Relaxed structures: Ti5Ta5Si6

One point defect at a time was put into Ti5Ta5Si6: Ti-on-Ta antisite (next to 5 Si, 6 Ta and 4 Ti); Ti-on-Ta antisite (next to 5 Si, 4 Ta and 6 Ti). The perfect cell has 32 atoms. Its lattice was held, and the atoms relaxed.

Ti5Ta5Si6 (Amm2), relaxed in r2SCAN+SOC:
{"group": "Amm2", "cell": {"a": 5.064, "b": 13.144, "c": 7.371}, "sites": [["Si", "2a", 0, 0, 0.3707], ["Si", "2b", 0.5, 0, 0.1746], ["Si", "4d", 0, 0.1965, 0.9697], ["Si", "4e", 0.5, 0.2013, 0.5717], ["Ta", "2b", 0.5, 0, 0.5542], ["Ta", "4d", 0, 0.1276, 0.6425], ["Ta", "4e", 0.5, 0.1226, 0.8937], ["Ti", "2a", 0, 0, 0.0036], ["Ti", "8f", 0.2487, 0.1661, 0.2729]]}

A neutral Ti-on-Ta antisite (next to 5 Si, 6 Ta and 4 Ti) in Ti5Ta5Si6 (Amm2), 32-atom cell, relaxed in r2SCAN:
{"group": "Imm2", "cell": {"a": 10.127, "b": 13.166, "c": 7.366}, "sites": [["Si", "2a", 0, 0, 0.0782], ["Si", "2b", 0, 0.5, 0.5748], ["Si", "4c", 0.2489, 0.5, 0.3789], ["Si", "4d", 0, 0.1982, 0.6781], ["Si", "4d", 0, 0.2996, 0.1767], ["Si", "8e", 0.2499, 0.3033, 0.7802], ["Ta", "2b", 0, 0.5, 0.1941], ["Ta", "4d", 0, 0.1254, 0.3537], ["Ta", "4d", 0, 0.376, 0.8533], ["Ta", "8e", 0.2498, 0.1275, 0.607], ["Ti", "2a", 0, 0, 0.7056], ["Ti", "4c", 0.2497, 0, 0.2485], ["Ti", "8e", 0.125, 0.3336, 0.4772], ["Ti", "8e", 0.1256, 0.1659, 0.978]]}

A neutral Ti-on-Ta antisite (next to 5 Si, 6 Ta and 4 Ti) in Ti5Ta5Si6 (Amm2), 32-atom cell, relaxed in PBEsol:
{"group": "Imm2", "cell": {"a": 10.067, "b": 13.099, "c": 7.336}, "sites": [["Si", "2a", 0, 0, 0.0762], ["Si", "2b", 0, 0.5, 0.5743], ["Si", "4c", 0.2493, 0.5, 0.3806], ["Si", "4d", 0, 0.198, 0.6777], ["Si", "4d", 0, 0.2995, 0.1768], ["Si", "8e", 0.25, 0.1967, 0.28], ["Ta", "2b", 0, 0.5, 0.1944], ["Ta", "4d", 0, 0.1245, 0.3534], ["Ta", "4d", 0, 0.3759, 0.8532], ["Ta", "8e", 0.25, 0.3732, 0.1069], ["Ti", "2a", 0, 0, 0.7041], ["Ti", "4c", 0.2499, 0, 0.2502], ["Ti", "8e", 0.125, 0.3335, 0.4773], ["Ti", "8e", 0.1256, 0.166, 0.9778]]}

A neutral Ti-on-Ta antisite (next to 5 Si, 6 Ta and 4 Ti) in Ti5Ta5Si6 (Amm2), 32-atom cell, relaxed in r2SCAN+SOC:
{"group": "Imm2", "cell": {"a": 10.129, "b": 13.144, "c": 7.371}, "sites": [["Si", "2a", 0, 0, 0.0781], ["Si", "2b", 0, 0.5, 0.5754], ["Si", "4c", 0.2488, 0.5, 0.3787], ["Si", "4d", 0, 0.1983, 0.6782], ["Si", "4d", 0, 0.2997, 0.1768], ["Si", "8e", 0.2499, 0.3031, 0.7799], ["Ta", "2b", 0, 0.5, 0.1978], ["Ta", "4d", 0, 0.1251, 0.354], ["Ta", "4d", 0, 0.3762, 0.8539], ["Ta", "8e", 0.2499, 0.127, 0.6061], ["Ti", "2a", 0, 0, 0.7072], ["Ti", "4c", 0.2495, 0, 0.247], ["Ti", "8e", 0.125, 0.3335, 0.4773], ["Ti", "8e", 0.1256, 0.166, 0.9779]]}

A neutral Ti-on-Ta antisite (next to 5 Si, 4 Ta and 6 Ti) in Ti5Ta5Si6 (Amm2), 32-atom cell, relaxed in r2SCAN:
32
Lattice="0 0 7.3655 -5.0636 -6.5832 3.6828 5.0636 -6.5832 -3.6828" pbc="T T T"
Si 2.532 -3.956 -0.556
Si 2.532 -9.236 -0.526
Ta 2.532 -6.593 -0.363
Si 0.009 -10.585 0.228
Si 0 -2.583 0.226
Si -0.009 -6.583 0.956
Ti -1.258 -8.769 1.675
Ti 1.264 -8.761 1.675
Ti -1.261 -4.395 1.666
Ti 1.261 -4.394 1.67
Si -2.532 -6.582 2.387
Si 2.532 -6.57 2.423
Ta 0.009 -11.483 2.641
Ta -0.011 -1.683 2.643
Ti -0.006 -6.579 3.661
Si 0 -9.166 3.909
Si -0.009 -4.002 3.911
Ta -2.532 -8.201 4.449
Ta 2.532 -8.222 4.459
Ta -2.532 -4.971 4.458
Ti 2.532 -4.961 4.456
Ti 1.261 -10.978 5.349
Ti -1.261 -10.977 5.352
Ti -1.264 -2.178 5.357
Ti 1.258 -2.186 5.358
Ta 0.011 -8.266 6.325
Ta -0.009 -4.899 6.324
Si -2.532 -9.229 6.833
Si -2.532 -3.933 6.83
Ta -2.532 -6.577 6.939
Si -5.055 -6.583 8.322
Ti -5.058 -6.579 11.027

A neutral Ti-on-Ta antisite (next to 5 Si, 4 Ta and 6 Ti) in Ti5Ta5Si6 (Amm2), 32-atom cell, relaxed in PBEsol:
32
Lattice="0 0 7.3355 -5.0334 -6.5493 3.6678 5.0334 -6.5493 -3.6678" pbc="T T T"
Si 2.517 -3.937 -0.559
Si 2.517 -9.187 -0.526
Ta 2.517 -6.558 -0.367
Si 0.002 -10.53 0.225
Si -0.001 -2.57 0.222
Si -0.008 -6.549 0.964
Ti -1.25 -8.723 1.668
Ti 1.257 -8.717 1.667
Ti -1.253 -4.372 1.66
Ti 1.254 -4.37 1.66
Si -2.517 -6.548 2.375
Si 2.517 -6.535 2.41
Ta 0.008 -11.433 2.628
Ta -0.009 -1.665 2.629
Ti -0.006 -6.546 3.661
Si 0.001 -9.12 3.89
Si -0.002 -3.98 3.892
Ta -2.517 -8.161 4.43
Ta 2.517 -8.176 4.44
Ta -2.517 -4.944 4.437
Ti 2.517 -4.935 4.436
Ti -1.254 -10.92 5.327
Ti 1.253 -10.921 5.328
Ti -1.257 -2.167 5.335
Ti 1.25 -2.174 5.335
Ta 0.009 -8.215 6.297
Ta -0.008 -4.884 6.295
Si -2.517 -9.187 6.806
Si -2.517 -3.913 6.801
Ta -2.517 -6.546 6.912
Si -5.026 -6.549 8.3
Ti -5.027 -6.546 10.996

A neutral Ti-on-Ta antisite (next to 5 Si, 4 Ta and 6 Ti) in Ti5Ta5Si6 (Amm2), 32-atom cell, relaxed in r2SCAN+SOC:
32
Lattice="0 0 7.3714 -5.0645 -6.5721 3.6857 5.0645 -6.5721 -3.6857" pbc="T T T"
Si 2.532 -3.95 -0.555
Si 2.532 -9.219 -0.528
Ta 2.532 -6.581 -0.343
Si 0.01 -10.565 0.226
Si 0 -2.581 0.224
Si -0.009 -6.572 0.956
Ti -1.259 -8.756 1.677
Ti 1.264 -8.748 1.676
Ti -1.262 -4.386 1.668
Ti 1.262 -4.385 1.672
Si -2.532 -6.571 2.392
Si 2.532 -6.559 2.428
Ta 0.01 -11.468 2.637
Ta -0.011 -1.674 2.637
Ti -0.005 -6.569 3.656
Si 0 -9.154 3.91
Si -0.01 -3.993 3.912
Ta -2.532 -8.186 4.454
Ta 2.532 -8.208 4.462
Ta -2.532 -4.963 4.462
Ti 2.532 -4.955 4.461
Ti -1.262 -10.957 5.358
Ti 1.262 -10.958 5.353
Ti -1.264 -2.176 5.361
Ti 1.259 -2.184 5.362
Ta 0.011 -8.246 6.323
Ta -0.01 -4.896 6.323
Si -2.532 -9.212 6.839
Si -2.532 -3.928 6.834
Ta -2.532 -6.566 6.969
Si -5.056 -6.572 8.327
Ti -5.06 -6.569 11.027
